Relaxed structures: NaAgIn2Te4

In NaAgIn2Te4, one In atom in 10 was replaced by Si or Sn. All runs used one cell of 40 atoms, in which the atoms and the lattice relaxed.

NaAgIn2Te4 (I-42m), relaxed in HISS:
{"group": "I-42m", "cell": {"a": 6.372, "c": 14.017}, "sites": [["Ag", "2b", 0, 0, 0.5], ["In", "4d", 0, 0.5, 0.25], ["Na", "2a", 0, 0, 0], ["Te", "8i", 0.2387, 0.2387, 0.3681]]}

Si substituting for In in NaAgIn2Te4 (I-42m), 1 in 10, relaxed in r2SCAN:
{"group": "I-4", "cell": {"a": 14.36, "c": 13.867}, "sites": [["Ag", "2d", 0, 0.5, 0.75], ["Ag", "8g", 0.1016, 0.8058, 0.2505], ["In", "2a", 0, 0, 0], ["In", "8g", 0.0964, 0.3013, 0.0014], ["In", "8g", 0.1009, 0.2976, 0.5022], ["Na", "2c", 0, 0.5, 0.25], ["Na", "8g", 0.1022, 0.8036, 0.7452], ["Si", "2b", 0, 0, 0.5], ["Te", "8g", 0.0359, 0.1403, 0.3895], ["Te", "8g", 0.048, 0.6428, 0.6207], ["Te", "8g", 0.053, 0.1494, 0.8795], ["Te", "8g", 0.0567, 0.6584, 0.1235], ["Te", "8g", 0.2423, 0.7496, 0.3781]]}

Si substituting for In in NaAgIn2Te4 (I-42m), 1 in 10, relaxed in PBEsol:
{"group": "I-4", "cell": {"a": 14.288, "c": 13.643}, "sites": [["Ag", "2d", 0, 0.5, 0.75], ["Ag", "8g", 0.1024, 0.8064, 0.2506], ["In", "2a", 0, 0, 0], ["In", "8g", 0.0961, 0.3014, 0.0015], ["In", "8g", 0.1011, 0.298, 0.5016], ["Na", "2c", 0, 0.5, 0.25], ["Na", "8g", 0.103, 0.8041, 0.7437], ["Si", "2b", 0, 0, 0.5], ["Te", "8g", 0.0333, 0.1413, 0.3882], ["Te", "8g", 0.0473, 0.6413, 0.6219], ["Te", "8g", 0.0533, 0.1494, 0.8779], ["Te", "8g", 0.0571, 0.6604, 0.1258], ["Te", "8g", 0.2416, 0.75, 0.3771]]}

Si substituting for In in NaAgIn2Te4 (I-42m), 1 in 10, relaxed in r2SCAN+rVV10:
{"group": "I-4", "cell": {"a": 14.253, "c": 13.79}, "sites": [["Ag", "2d", 0, 0.5, 0.75], ["Ag", "8g", 0.1011, 0.8062, 0.2505], ["In", "2a", 0, 0, 0], ["In", "8g", 0.0962, 0.3016, 0.0013], ["In", "8g", 0.1012, 0.2976, 0.5023], ["Na", "2c", 0, 0.5, 0.25], ["Na", "8g", 0.103, 0.804, 0.745], ["Si", "2b", 0, 0, 0.5], ["Te", "8g", 0.0361, 0.1407, 0.3889], ["Te", "8g", 0.0479, 0.6432, 0.6215], ["Te", "8g", 0.0523, 0.1497, 0.8788], ["Te", "8g", 0.0569, 0.6583, 0.1243], ["Te", "8g", 0.2423, 0.7493, 0.3775]]}

Si substituting for In in NaAgIn2Te4 (I-42m), 1 in 10, relaxed in HSE06:
{"group": "I-4", "cell": {"a": 14.338, "c": 13.947}, "sites": [["Ag", "2d", 0, 0.5, 0.75], ["Ag", "8g", 0.1019, 0.8051, 0.25], ["In", "2a", 0, 0, 0], ["In", "8g", 0.0965, 0.3014, 0.0012], ["In", "8g", 0.1008, 0.2974, 0.5028], ["Na", "2c", 0, 0.5, 0.25], ["Na", "8g", 0.1019, 0.8039, 0.7457], ["Si", "2b", 0, 0, 0.5], ["Te", "8g", 0.036, 0.1401, 0.3909], ["Te", "8g", 0.0482, 0.6431, 0.6199], ["Te", "8g", 0.0533, 0.1492, 0.8807], ["Te", "8g", 0.0568, 0.6578, 0.1216], ["Te", "8g", 0.2422, 0.7495, 0.3791]]}

Sn substituting for In in NaAgIn2Te4 (I-42m), 1 in 10, spin-polarized, relaxed in r2SCAN (doubtful: the k-mesh, or the interpolation on it, may be too coarse):
{"group": "I-4", "cell": {"a": 14.451, "c": 13.889}, "sites": [["Ag", "2d", 0, 0.5, 0.75], ["Ag", "8g", 0.1012, 0.7998, 0.249], ["In", "2a", 0, 0, 0], ["In", "8g", 0.1, 0.3041, 0.5012], ["In", "8g", 0.1015, 0.2987, 0.0003], ["Na", "2c", 0, 0.5, 0.25], ["Na", "8g", 0.0993, 0.8004, 0.7497], ["Sn", "2b", 0, 0, 0.5], ["Te", "8g", 0.0426, 0.1573, 0.3786], ["Te", "8g", 0.049, 0.6424, 0.6209], ["Te", "8g", 0.0504, 0.6578, 0.1208], ["Te", "8g", 0.0572, 0.1473, 0.8796], ["Te", "8g", 0.2439, 0.7536, 0.379]]}

Sn substituting for In in NaAgIn2Te4 (I-42m), 1 in 10, spin-polarized, relaxed in PBEsol (doubtful: the k-mesh, or the interpolation on it, may be too coarse):
{"group": "I-4", "cell": {"a": 14.389, "c": 13.656}, "sites": [["Ag", "2d", 0, 0.5, 0.75], ["Ag", "8g", 0.1013, 0.8007, 0.249], ["In", "2a", 0, 0, 0], ["In", "8g", 0.1003, 0.3038, 0.5015], ["In", "8g", 0.101, 0.299, 0.0006], ["Na", "2c", 0, 0.5, 0.25], ["Na", "8g", 0.0995, 0.8003, 0.7491], ["Sn", "2b", 0, 0, 0.5], ["Te", "8g", 0.0408, 0.1571, 0.3776], ["Te", "8g", 0.0484, 0.6407, 0.6222], ["Te", "8g", 0.0515, 0.6594, 0.1228], ["Te", "8g", 0.058, 0.1472, 0.8782], ["Te", "8g", 0.2424, 0.7536, 0.3773]]}

Sn substituting for In in NaAgIn2Te4 (I-42m), 1 in 10, spin-polarized, relaxed in r2SCAN+rVV10 (doubtful: the k-mesh, or the interpolation on it, may be too coarse):
{"group": "I-4", "cell": {"a": 14.347, "c": 13.81}, "sites": [["Ag", "2d", 0, 0.5, 0.75], ["Ag", "8g", 0.1014, 0.8001, 0.2491], ["In", "2a", 0, 0, 0], ["In", "8g", 0.0999, 0.3043, 0.5012], ["In", "8g", 0.1015, 0.2987, 0.0005], ["Na", "2c", 0, 0.5, 0.25], ["Na", "8g", 0.0994, 0.8004, 0.7495], ["Sn", "2b", 0, 0, 0.5], ["Te", "8g", 0.0428, 0.1572, 0.3779], ["Te", "8g", 0.0492, 0.6425, 0.6214], ["Te", "8g", 0.0504, 0.6577, 0.1217], ["Te", "8g", 0.0567, 0.1474, 0.8789], ["Te", "8g", 0.2443, 0.7536, 0.3783]]}
